Relaxed structures: LuYZrTa

Biaxial strain was applied to LuYZrTa in the (001) plane. Positive strain is tensile. Indices refer to the conventional cell of the ordered crystal (Pmm2). The atoms and the rest of the lattice relaxed, so that the only stress is the imposed one.

LuYZrTa (Pmm2), unstable to distortion according to a learned potential, relaxed in PBEsol (GPAW):
{"group": "Pmm2", "cell": {"a": 3.208, "b": 5.088, "c": 5.762}, "sites": [["Lu", "1c", 0.5, 0, 0.5018], ["Ta", "1b", 0, 0.5, 0.6907], ["Y", "1d", 0.5, 0.5, 0.1766], ["Zr", "1a", 0, 0, 0.9642]]}

LuYZrTa (Pmm2), unstable to distortion according to a learned potential, relaxed in optB88-vdW (VASP):
{"group": "Pmm2", "cell": {"a": 3.246, "b": 5.134, "c": 5.805}, "sites": [["Lu", "1c", 0.5, 0, 0.5027], ["Ta", "1b", 0, 0.5, 0.6893], ["Y", "1d", 0.5, 0.5, 0.1757], ["Zr", "1a", 0, 0, 0.9656]]}

LuYZrTa (Pmm2), -0.75% biaxial strain in the (001) plane, relaxed in r2SCAN (VASP):
{"group": "Pmm2", "cell": {"a": 3.229, "b": 5.108, "c": 5.934}, "sites": [["Lu", "1c", 0.5, 0, 0.5008], ["Ta", "1b", 0, 0.5, 0.6967], ["Y", "1d", 0.5, 0.5, 0.1781], ["Zr", "1a", 0, 0, 0.9577]]}

LuYZrTa (Pmm2), -0.75% biaxial strain in the (001) plane, relaxed in PBEsol (GPAW):
{"group": "Pmm2", "cell": {"a": 3.183, "b": 5.049, "c": 5.8}, "sites": [["Lu", "1c", 0.5, 0, 0.5007], ["Ta", "1b", 0, 0.5, 0.6923], ["Y", "1d", 0.5, 0.5, 0.1782], ["Zr", "1a", 0, 0, 0.9621]]}

LuYZrTa (Pmm2), -1.5% biaxial strain in the (001) plane, relaxed in r2SCAN (VASP):
{"group": "Pmm2", "cell": {"a": 3.205, "b": 5.069, "c": 5.981}, "sites": [["Lu", "1c", 0.5, 0, 0.5001], ["Ta", "1b", 0, 0.5, 0.699], ["Y", "1d", 0.5, 0.5, 0.1793], ["Zr", "1a", 0, 0, 0.9548]]}

LuYZrTa (Pmm2), -1.5% biaxial strain in the (001) plane, relaxed in PBEsol (GPAW):
{"group": "Pmm2", "cell": {"a": 3.159, "b": 5.011, "c": 5.845}, "sites": [["Lu", "1c", 0.5, 0, 0.4996], ["Ta", "1b", 0, 0.5, 0.6943], ["Y", "1d", 0.5, 0.5, 0.1798], ["Zr", "1a", 0, 0, 0.9596]]}

LuYZrTa (Pmm2), -2.25% biaxial strain in the (001) plane, relaxed in r2SCAN (VASP):
{"group": "Pmm2", "cell": {"a": 3.18, "b": 5.03, "c": 6.028}, "sites": [["Lu", "1c", 0.5, 0, 0.4993], ["Ta", "1b", 0, 0.5, 0.7011], ["Y", "1d", 0.5, 0.5, 0.1805], ["Zr", "1a", 0, 0, 0.9523]]}

LuYZrTa (Pmm2), -2.25% biaxial strain in the (001) plane, relaxed in PBEsol (GPAW):
{"group": "Pmm2", "cell": {"a": 3.135, "b": 4.973, "c": 5.894}, "sites": [["Lu", "1c", 0.5, 0, 0.4986], ["Ta", "1b", 0, 0.5, 0.6963], ["Y", "1d", 0.5, 0.5, 0.1812], ["Zr", "1a", 0, 0, 0.9572]]}

LuYZrTa (Pmm2), -2.25% biaxial strain in the (001) plane, relaxed in optB88-vdW (VASP):
{"group": "Pmm2", "cell": {"a": 3.173, "b": 5.018, "c": 5.934}, "sites": [["Lu", "1c", 0.5, 0, 0.4997], ["Ta", "1b", 0, 0.5, 0.694], ["Y", "1d", 0.5, 0.5, 0.1803], ["Zr", "1a", 0, 0, 0.9593]]}

LuYZrTa (Pmm2), -2.25% biaxial strain in the (001) plane, other dimensions held, relaxed in r2SCAN (VASP):
{"group": "Pmm2", "cell": {"a": 3.18, "b": 5.03, "c": 5.893}, "sites": [["Lu", "1c", 0.5, 0, 0.499], ["Ta", "1b", 0, 0.5, 0.6957], ["Y", "1d", 0.5, 0.5, 0.1806], ["Zr", "1a", 0, 0, 0.958]]}

LuYZrTa (Pmm2), -2.25% biaxial strain in the (001) plane, other dimensions held, relaxed in PBEsol (GPAW):
{"group": "Pmm2", "cell": {"a": 3.135, "b": 4.973, "c": 5.764}, "sites": [["Lu", "1c", 0.5, 0, 0.4982], ["Ta", "1b", 0, 0.5, 0.6922], ["Y", "1d", 0.5, 0.5, 0.181], ["Zr", "1a", 0, 0, 0.9619]]}
